Hg4S2TeSe (Pm)

Hg4S2TeSe was modelled from Cd2SSe (Pmc21; itself made from CdS by substitution) by replacing Cd by Hg, then rearranging the S and Se atoms into a pattern of space group Pmn21, then replacing 50% of the Se by Te in an ordered pattern.

Structure relaxed by PBEsol in the program VASP. Relaxed separately: the machine-learned potential MACE-MPA-0.

Computing times, on virtual CPUs of a shared server
Method | k-points | One run
PBEsol (VASP) | 6×3×4 | 2.3 min on 1 CPU
mBJ (VASP) | 6×3×4 | 2.3 min on 2 CPUs
MACE-MPA-0 | n/a | under 1 s on 1 CPU
One run is the wall time to compute the 8-atom cell from scratch, at fixed geometry with those k-points, plus any analysis of its bands, orbitals and charges, which differs between methods.

The formation energy's elemental references include the S8 molecule.

Formation energy (eV/atom): PBEsol gives −0.149, MACE-MPA-0 gives −0.147
Volume per atom (Å³): PBEsol gives 28.49, MACE-MPA-0 gives 30.55
Bulk modulus (GPa): PBEsol gives 51, MACE-MPA-0 gives 39

It has no band gap in PBEsol.

At 0 K, PBEsol finds no imaginary vibration at the zone centre. Its PBEsol energy of mixing from Hg2SSe and Hg2STe in the Pmn21 structure is +4 meV/atom.

{"space_group": "Pm (No. 6)", "abc_angstrom": [7.059, 4.313, 7.488], "angles": [90, 90.13, 90], "sites": [["S", "1b", 0.8843, 0.5, 0.8233], ["Te", "1b", 0.3703, 0.5, 0.1619], ["S", "1a", 0.3818, 0, 0.6797], ["Se", "1a", 0.873, 0, 0.3434], ["Hg", "1b", 0.5224, 0.5, 0.8183], ["Hg", "1a", 0.0175, 0, 0.6753], ["Hg", "1a", 0.4962, 0, 0.3612], ["Hg", "1b", 0.9728, 0.5, 0.156]]}